Relaxed structures: InGa3Tl4Se8

Biaxial strain was applied to InGa3Tl4Se8 in the (0001) plane. Positive strain is tensile. Indices refer to the conventional cell of the ordered crystal (P3m1). The atoms and the rest of the lattice relaxed, so that the only stress is the imposed one.

InGa3Tl4Se8 (P3m1), relaxed in r2SCAN+D3(BJ) (VASP):
{"group": "P3m1", "cell": {"a": 3.957, "c": 33.19}, "sites": [["Ga", "1a", 0, 0, 0.9582], ["Ga", "1b", "1/3", "2/3", 0.2049], ["Ga", "1c", "2/3", "1/3", 0.7967], ["In", "1a", 0, 0, 0.4587], ["Se", "1a", 0, 0, 0.173], ["Se", "1a", 0, 0, 0.3263], ["Se", "1a", 0, 0, 0.6758], ["Se", "1a", 0, 0, 0.8291], ["Se", "1b", "1/3", "2/3", 0.4198], ["Se", "1b", "1/3", "2/3", 0.5854], ["Se", "1c", "2/3", "1/3", 0.0797], ["Se", "1c", "2/3", "1/3", 0.9263], ["Tl", "1a", 0, 0, 0.0371], ["Tl", "1a", 0, 0, 0.5427], ["Tl", "1b", "1/3", "2/3", 0.2837], ["Tl", "1c", "2/3", "1/3", 0.7179]]}

InGa3Tl4Se8 (P3m1), relaxed in optPBE-vdW (VASP):
{"group": "P3m1", "cell": {"a": 4.065, "c": 33.717}, "sites": [["Ga", "1a", 0, 0, 0.958], ["Ga", "1b", "1/3", "2/3", 0.2043], ["Ga", "1c", "2/3", "1/3", 0.7969], ["In", "1a", 0, 0, 0.4584], ["Se", "1a", 0, 0, 0.1724], ["Se", "1a", 0, 0, 0.3264], ["Se", "1a", 0, 0, 0.6753], ["Se", "1a", 0, 0, 0.8292], ["Se", "1b", "1/3", "2/3", 0.4199], ["Se", "1b", "1/3", "2/3", 0.5856], ["Se", "1c", "2/3", "1/3", 0.0801], ["Se", "1c", "2/3", "1/3", 0.9262], ["Tl", "1a", 0, 0, 0.0378], ["Tl", "1a", 0, 0, 0.5432], ["Tl", "1b", "1/3", "2/3", 0.2841], ["Tl", "1c", "2/3", "1/3", 0.7172]]}

InGa3Tl4Se8 (P3m1), -0.5% biaxial strain in the (0001) plane, relaxed in r2SCAN+D3(BJ) (VASP):
{"group": "P3m1", "cell": {"a": 3.937, "c": 33.296}, "sites": [["Ga", "1a", 0, 0, 0.9583], ["Ga", "1b", "1/3", "2/3", 0.2049], ["Ga", "1c", "2/3", "1/3", 0.7968], ["In", "1a", 0, 0, 0.4588], ["Se", "1a", 0, 0, 0.1728], ["Se", "1a", 0, 0, 0.3262], ["Se", "1a", 0, 0, 0.676], ["Se", "1a", 0, 0, 0.8294], ["Se", "1b", "1/3", "2/3", 0.4197], ["Se", "1b", "1/3", "2/3", 0.5853], ["Se", "1c", "2/3", "1/3", 0.0797], ["Se", "1c", "2/3", "1/3", 0.9262], ["Tl", "1a", 0, 0, 0.0369], ["Tl", "1a", 0, 0, 0.5424], ["Tl", "1b", "1/3", "2/3", 0.2834], ["Tl", "1c", "2/3", "1/3", 0.7183]]}

InGa3Tl4Se8 (P3m1), -0.5% biaxial strain in the (0001) plane, relaxed in rev-vdW-DF2 (VASP):
{"group": "P3m1", "cell": {"a": 3.984, "c": 33.043}, "sites": [["Ga", "1a", 0, 0, 0.9581], ["Ga", "1b", "1/3", "2/3", 0.2037], ["Ga", "1c", "2/3", "1/3", 0.7971], ["In", "1a", 0, 0, 0.4582], ["Se", "1a", 0, 0, 0.1708], ["Se", "1a", 0, 0, 0.3276], ["Se", "1a", 0, 0, 0.6736], ["Se", "1a", 0, 0, 0.8304], ["Se", "1b", "1/3", "2/3", 0.4183], ["Se", "1b", "1/3", "2/3", 0.5873], ["Se", "1c", "2/3", "1/3", 0.082], ["Se", "1c", "2/3", "1/3", 0.9253], ["Tl", "1a", 0, 0, 0.0384], ["Tl", "1a", 0, 0, 0.5435], ["Tl", "1b", "1/3", "2/3", 0.284], ["Tl", "1c", "2/3", "1/3", 0.7168]]}

InGa3Tl4Se8 (P3m1), -0.5% biaxial strain in the (0001) plane, relaxed in optPBE-vdW (VASP):
{"group": "P3m1", "cell": {"a": 4.045, "c": 33.836}, "sites": [["Ga", "1a", 0, 0, 0.9583], ["Ga", "1b", "1/3", "2/3", 0.2044], ["Ga", "1c", "2/3", "1/3", 0.7968], ["In", "1a", 0, 0, 0.4586], ["Se", "1a", 0, 0, 0.1724], ["Se", "1a", 0, 0, 0.3263], ["Se", "1a", 0, 0, 0.6753], ["Se", "1a", 0, 0, 0.8292], ["Se", "1b", "1/3", "2/3", 0.4198], ["Se", "1b", "1/3", "2/3", 0.5856], ["Se", "1c", "2/3", "1/3", 0.0802], ["Se", "1c", "2/3", "1/3", 0.9263], ["Tl", "1a", 0, 0, 0.0377], ["Tl", "1a", 0, 0, 0.5429], ["Tl", "1b", "1/3", "2/3", 0.2839], ["Tl", "1c", "2/3", "1/3", 0.7174]]}

InGa3Tl4Se8 (P3m1), +0.5% biaxial strain in the (0001) plane, relaxed in r2SCAN+D3(BJ) (VASP) (doubtful):
{"group": "P3m1", "cell": {"a": 3.977, "c": 33.051}, "sites": [["Ga", "1a", 0, 0, 0.958], ["Ga", "1b", "1/3", "2/3", 0.2041], ["Ga", "1c", "2/3", "1/3", 0.7974], ["In", "1a", 0, 0, 0.4585], ["Se", "1a", 0, 0, 0.1724], ["Se", "1a", 0, 0, 0.3257], ["Se", "1a", 0, 0, 0.6762], ["Se", "1a", 0, 0, 0.8296], ["Se", "1b", "1/3", "2/3", 0.4198], ["Se", "1b", "1/3", "2/3", 0.5853], ["Se", "1c", "2/3", "1/3", 0.0797], ["Se", "1c", "2/3", "1/3", 0.9264], ["Tl", "1a", 0, 0, 0.0373], ["Tl", "1a", 0, 0, 0.5429], ["Tl", "1b", "1/3", "2/3", 0.2833], ["Tl", "1c", "2/3", "1/3", 0.7182]]}

InGa3Tl4Se8 (P3m1), +0.5% biaxial strain in the (0001) plane, relaxed in rev-vdW-DF2 (VASP):
{"group": "P3m1", "cell": {"a": 4.024, "c": 32.815}, "sites": [["Ga", "1a", 0, 0, 0.9579], ["Ga", "1b", "1/3", "2/3", 0.2033], ["Ga", "1c", "2/3", "1/3", 0.7973], ["In", "1a", 0, 0, 0.4579], ["Se", "1a", 0, 0, 0.1708], ["Se", "1a", 0, 0, 0.3275], ["Se", "1a", 0, 0, 0.6736], ["Se", "1a", 0, 0, 0.8303], ["Se", "1b", "1/3", "2/3", 0.4184], ["Se", "1b", "1/3", "2/3", 0.5873], ["Se", "1c", "2/3", "1/3", 0.082], ["Se", "1c", "2/3", "1/3", 0.9254], ["Tl", "1a", 0, 0, 0.0388], ["Tl", "1a", 0, 0, 0.5439], ["Tl", "1b", "1/3", "2/3", 0.2843], ["Tl", "1c", "2/3", "1/3", 0.7163]]}

InGa3Tl4Se8 (P3m1), +0.5% biaxial strain in the (0001) plane, relaxed in optPBE-vdW (VASP):
{"group": "P3m1", "cell": {"a": 4.085, "c": 33.586}, "sites": [["Ga", "1a", 0, 0, 0.9579], ["Ga", "1b", "1/3", "2/3", 0.204], ["Ga", "1c", "2/3", "1/3", 0.7972], ["In", "1a", 0, 0, 0.4582], ["Se", "1a", 0, 0, 0.1723], ["Se", "1a", 0, 0, 0.3263], ["Se", "1a", 0, 0, 0.6753], ["Se", "1a", 0, 0, 0.8292], ["Se", "1b", "1/3", "2/3", 0.4199], ["Se", "1b", "1/3", "2/3", 0.5856], ["Se", "1c", "2/3", "1/3", 0.0802], ["Se", "1c", "2/3", "1/3", 0.9263], ["Tl", "1a", 0, 0, 0.0381], ["Tl", "1a", 0, 0, 0.5434], ["Tl", "1b", "1/3", "2/3", 0.2842], ["Tl", "1c", "2/3", "1/3", 0.717]]}

InGa3Tl4Se8 (P3m1), +1% biaxial strain in the (0001) plane, relaxed in r2SCAN+D3(BJ) (VASP):
{"group": "P3m1", "cell": {"a": 3.997, "c": 32.925}, "sites": [["Ga", "1a", 0, 0, 0.9581], ["Ga", "1b", "1/3", "2/3", 0.2039], ["Ga", "1c", "2/3", "1/3", 0.7975], ["In", "1a", 0, 0, 0.4581], ["Se", "1a", 0, 0, 0.1725], ["Se", "1a", 0, 0, 0.3258], ["Se", "1a", 0, 0, 0.6761], ["Se", "1a", 0, 0, 0.8295], ["Se", "1b", "1/3", "2/3", 0.4196], ["Se", "1b", "1/3", "2/3", 0.5852], ["Se", "1c", "2/3", "1/3", 0.08], ["Se", "1c", "2/3", "1/3", 0.9267], ["Tl", "1a", 0, 0, 0.0378], ["Tl", "1a", 0, 0, 0.5428], ["Tl", "1b", "1/3", "2/3", 0.2836], ["Tl", "1c", "2/3", "1/3", 0.7179]]}

InGa3Tl4Se8 (P3m1), +1% biaxial strain in the (0001) plane, relaxed in rev-vdW-DF2 (VASP):
{"group": "P3m1", "cell": {"a": 4.044, "c": 32.699}, "sites": [["Ga", "1a", 0, 0, 0.9577], ["Ga", "1b", "1/3", "2/3", 0.2032], ["Ga", "1c", "2/3", "1/3", 0.7974], ["In", "1a", 0, 0, 0.4577], ["Se", "1a", 0, 0, 0.1709], ["Se", "1a", 0, 0, 0.3275], ["Se", "1a", 0, 0, 0.6736], ["Se", "1a", 0, 0, 0.8302], ["Se", "1b", "1/3", "2/3", 0.4185], ["Se", "1b", "1/3", "2/3", 0.5873], ["Se", "1c", "2/3", "1/3", 0.082], ["Se", "1c", "2/3", "1/3", 0.9253], ["Tl", "1a", 0, 0, 0.0389], ["Tl", "1a", 0, 0, 0.5441], ["Tl", "1b", "1/3", "2/3", 0.2845], ["Tl", "1c", "2/3", "1/3", 0.7161]]}

InGa3Tl4Se8 (P3m1), +1% biaxial strain in the (0001) plane, relaxed in optPBE-vdW (VASP):
{"group": "P3m1", "cell": {"a": 4.106, "c": 33.464}, "sites": [["Ga", "1a", 0, 0, 0.9578], ["Ga", "1b", "1/3", "2/3", 0.2038], ["Ga", "1c", "2/3", "1/3", 0.7974], ["In", "1a", 0, 0, 0.458], ["Se", "1a", 0, 0, 0.1723], ["Se", "1a", 0, 0, 0.3262], ["Se", "1a", 0, 0, 0.6753], ["Se", "1a", 0, 0, 0.8292], ["Se", "1b", "1/3", "2/3", 0.4198], ["Se", "1b", "1/3", "2/3", 0.5856], ["Se", "1c", "2/3", "1/3", 0.0803], ["Se", "1c", "2/3", "1/3", 0.9264], ["Tl", "1a", 0, 0, 0.0384], ["Tl", "1a", 0, 0, 0.5435], ["Tl", "1b", "1/3", "2/3", 0.2843], ["Tl", "1c", "2/3", "1/3", 0.7168]]}

InGa3Tl4Se8 (P3m1), +1% biaxial strain in the (0001) plane, other dimensions held, relaxed in r2SCAN+D3(BJ) (VASP):
{"group": "P3m1", "cell": {"a": 3.997, "c": 33.172}, "sites": [["Ga", "1a", 0, 0, 0.959], ["Ga", "1b", "1/3", "2/3", 0.2049], ["Ga", "1c", "2/3", "1/3", 0.7965], ["In", "1a", 0, 0, 0.458], ["Se", "1a", 0, 0, 0.1735], ["Se", "1a", 0, 0, 0.3258], ["Se", "1a", 0, 0, 0.6758], ["Se", "1a", 0, 0, 0.8283], ["Se", "1b", "1/3", "2/3", 0.4197], ["Se", "1b", "1/3", "2/3", 0.5842], ["Se", "1c", "2/3", "1/3", 0.0801], ["Se", "1c", "2/3", "1/3", 0.9276], ["Tl", "1a", 0, 0, 0.0381], ["Tl", "1a", 0, 0, 0.5421], ["Tl", "1b", "1/3", "2/3", 0.2839], ["Tl", "1c", "2/3", "1/3", 0.7174]]}

InGa3Tl4Se8 (P3m1), +1% biaxial strain in the (0001) plane, other dimensions held, relaxed in rev-vdW-DF2 (VASP):
{"group": "P3m1", "cell": {"a": 4.044, "c": 32.924}, "sites": [["Ga", "1a", 0, 0, 0.958], ["Ga", "1b", "1/3", "2/3", 0.2035], ["Ga", "1c", "2/3", "1/3", 0.7972], ["In", "1a", 0, 0, 0.4579], ["Se", "1a", 0, 0, 0.1713], ["Se", "1a", 0, 0, 0.3271], ["Se", "1a", 0, 0, 0.6739], ["Se", "1a", 0, 0, 0.8298], ["Se", "1b", "1/3", "2/3", 0.4188], ["Se", "1b", "1/3", "2/3", 0.5868], ["Se", "1c", "2/3", "1/3", 0.0817], ["Se", "1c", "2/3", "1/3", 0.9258], ["Tl", "1a", 0, 0, 0.0389], ["Tl", "1a", 0, 0, 0.5438], ["Tl", "1b", "1/3", "2/3", 0.2843], ["Tl", "1c", "2/3", "1/3", 0.7163]]}

InGa3Tl4Se8 (P3m1), +1% biaxial strain in the (0001) plane, other dimensions held, relaxed in optPBE-vdW (VASP):
{"group": "P3m1", "cell": {"a": 4.106, "c": 33.711}, "sites": [["Ga", "1a", 0, 0, 0.9584], ["Ga", "1b", "1/3", "2/3", 0.2042], ["Ga", "1c", "2/3", "1/3", 0.7968], ["In", "1a", 0, 0, 0.458], ["Se", "1a", 0, 0, 0.1729], ["Se", "1a", 0, 0, 0.3259], ["Se", "1a", 0, 0, 0.6754], ["Se", "1a", 0, 0, 0.8285], ["Se", "1b", "1/3", "2/3", 0.4201], ["Se", "1b", "1/3", "2/3", 0.5849], ["Se", "1c", "2/3", "1/3", 0.0802], ["Se", "1c", "2/3", "1/3", 0.9272], ["Tl", "1a", 0, 0, 0.0385], ["Tl", "1a", 0, 0, 0.543], ["Tl", "1b", "1/3", "2/3", 0.2842], ["Tl", "1c", "2/3", "1/3", 0.7167]]}
